Crystal record: ZrTi2N3 (C2/m)

ZrTi2N3 was modelled from ZrTi2N3 (Immm; itself made from TiN by substitution) by rearranging the Ti and Zr atoms into a pattern of space group C2/m.

r2SCAN: meta-GGA DFT (VASP), gave the structure
PBEsol: plane-wave DFT (VASP), relaxed for itself
PET-OMat-S: machine-learned potential, relaxed for itself

Computing times, on virtual CPUs of a shared Intel Xeon server
Method | k-points | One run
r2SCAN (VASP) | 7×7×6 | not given
r2SCAN (GPAW) | 7×7×6 | 15 min on 8 CPUs
PBEsol (VASP) | 7×7×6 | not given
LAK (VASP) | 7×7×6 | not given
PET-OMat-S | n/a | under 1 s on 1 CPU
One run is the wall time to compute the 12-atom cell from scratch, at fixed geometry with those k-points, plus any analysis of its bands, orbitals and charges, which differs between methods.

The density of states is a broadened average over interpolated bands, and can be 20% or more from the value at the Fermi level itself. The k-mesh alone can make changes of about 3% in the density of states, so its trend here is hardly resolved.

Property | Method and value
Formation energy (eV/atom) | r2SCAN gives −1.932, PBEsol gives −1.909, PET-OMat-S gives −1.749
Volume per atom (Å³) | r2SCAN gives 10.43, PBEsol gives 10.19, PET-OMat-S gives 10.51
Bulk modulus (GPa) | PET-OMat-S gives 247
Density of states within 0.4 eV of E_F (states/eV per atom) | r2SCAN gives 0.41, PBEsol gives 0.41

It has no band gap in r2SCAN, and the states at the Fermi level are mainly Ti d.

At 0 K, PET-OMat-S finds no imaginary vibration at the zone centre.

data_ZrTi2N3
_symmetry_space_group_name_H-M 'C2/m'
_symmetry_Int_Tables_number 12
_cell_length_a 5.355
_cell_length_b 9.281
_cell_length_c 5.341
_cell_angle_alpha 90
_cell_angle_beta 109.48
_cell_angle_gamma 90
loop_
_atom_site_label
_atom_site_fract_x
_atom_site_fract_y
_atom_site_fract_z
N1 0.2387 0 0.2387
N2 0.2503 0.3368 0.2384
Ti1 0 0 0.5
Ti2 0 0.5 0
Ti3 0 0.1618 0
Zr1 0 0.3336 0.5